Tetragonal Hf4Al from first principles

This crystal was derived from Zr4Al (I4/m) by replacing Zr by Hf.

The geometry is from r2SCAN (our DFT code, 500 eV cutoff) under symmetry constraints. Values from PBEsol (our DFT code) follow a separate relaxation.

Computing times, on virtual CPUs of a shared AMD EPYC server
Method | k-points | One run
r2SCAN (our DFT code) | 11×11×11 | 1.8 min on 1 CPU
PBEsol (our DFT code) | 11×11×11 | 59 s on 1 CPU
r2SCAN+D3(BJ) (our DFT code) | 11×11×11 | 60 s on 1 CPU
r2SCAN-L (VASP) | 11×11×11 | not given
HSE06 (our DFT code) | 9×9×9 | 48 s on 12 CPUs
HISS (our DFT code) | 9×9×9 | 46 s on 12 CPUs
One run is the wall time to compute the 5-atom cell from scratch, at fixed geometry with those k-points, plus any analysis of its bands, orbitals and charges, which differs between methods.

The plasma energy is the unscreened one, from the bands' slopes on the Fermi surface, which was sampled on a fine grid of its own, and not on the k-mesh. It is not the plasmon's energy, which is shifted by transitions between bands. Among metals that have been measured, Drude fits to optical data mostly come within 10% of such values for simple and noble metals. They are up to about 40% lower for transition metals and their compounds, and lower still for strongly correlated ones. The mean over directions is a root mean square. Spin-orbit coupling can matter with Hf: in tests on metals with 5d elements, it lowered the plasma energy by 5% typically and 17% at most. The resistivity is only the part that phonons cause in a perfect, ordered crystal, by the Boltzmann equation with harmonic phonons and no thermal expansion. In tests, half of 74 compounds measured 1.1 to 2 times r2SCAN's value, or 1.2 to 2.1 times PBEsol's, in part from their defects. A quarter measured more, carbides often several times as much, and a few about a third less than was computed. Spin-orbit coupling is left out, and can matter with Hf: in tests with Ta, W, Re, Ir and Pt, leaving it out put the resistivity 4 to 36% low. With a mean free path under about 3 nm a real metal's resistivity begins to saturate. That is left out, and may be why PBEsol puts titanium's and vanadium's about 25% high. Vanadium's is 60% high in r2SCAN, which makes its coupling too strong. The mean over directions is the inverse of the mean conductivity, and is near a polycrystal's value.

The crystal is tetragonal (I4/m). Its primitive cell in JSON:
{"lattice_angstrom": [[-3.4892, 3.4892, 2.1447], [3.4892, -3.4892, 2.1447], [3.4892, 3.4892, -2.1447]], "species": ["Al", "Hf", "Hf", "Hf", "Hf"], "fractional": [[0.0, 0.0, 0.0], [0.1983, 0.3913, 0.5895], [0.8017, 0.6087, 0.4105], [0.6087, 0.1983, 0.807], [0.3913, 0.8017, 0.193]]}

Property | r2SCAN | PBEsol
Formation energy (eV/atom) | −0.136 | −0.139
Volume per atom (Å³) | 20.89 | 20.27
Resistivity from phonons at 300 K (mean over directions), in μΩ cm | n/a | 83
Drude plasma energy (mean over directions), in eV | 3.37 | 3.63

It has no band gap in r2SCAN, and the states at the Fermi level are mainly Hf d. It has none in HSE06 or HISS either.

At 0 K, r2SCAN finds no imaginary vibration in a supercell of 320 atoms.